Relaxed structures: Ti2NbCo3

Hydrostatic pressure was applied to Ti2NbCo3. The atoms and the lattice relaxed at each pressure.

Ti2NbCo3 (Amm2), at 2.5 GPa, spin-polarized, relaxed in PBEsol (GPAW):
{"group": "Amm2", "cell": {"a": 4.238, "b": 2.672, "c": 13.884}, "sites": [["Co", "2a", 0, 0, 0.2265], ["Co", "2b", 0.5, 0, 0.125], ["Co", "2b", 0.5, 0, 0.769], ["Nb", "2a", 0, 0, 0.5671], ["Ti", "2a", 0, 0, 0.8701], ["Ti", "2b", 0.5, 0, 0.4424]]}

Ti2NbCo3 (Amm2), at 5 GPa, spin-polarized, relaxed in PBEsol (GPAW):
{"group": "Amm2", "cell": {"a": 4.225, "b": 2.651, "c": 13.843}, "sites": [["Co", "2a", 0, 0, 0.2262], ["Co", "2b", 0.5, 0, 0.1251], ["Co", "2b", 0.5, 0, 0.7695], ["Nb", "2a", 0, 0, 0.5665], ["Ti", "2a", 0, 0, 0.8702], ["Ti", "2b", 0.5, 0, 0.4425]]}

Ti2NbCo3 (Amm2), at 10 GPa, spin-polarized, relaxed in PBEsol (GPAW):
{"group": "Amm2", "cell": {"a": 4.195, "b": 2.619, "c": 13.757}, "sites": [["Co", "2a", 0, 0, 0.226], ["Co", "2b", 0.5, 0, 0.1251], ["Co", "2b", 0.5, 0, 0.77], ["Nb", "2a", 0, 0, 0.5658], ["Ti", "2a", 0, 0, 0.8706], ["Ti", "2b", 0.5, 0, 0.4425]]}
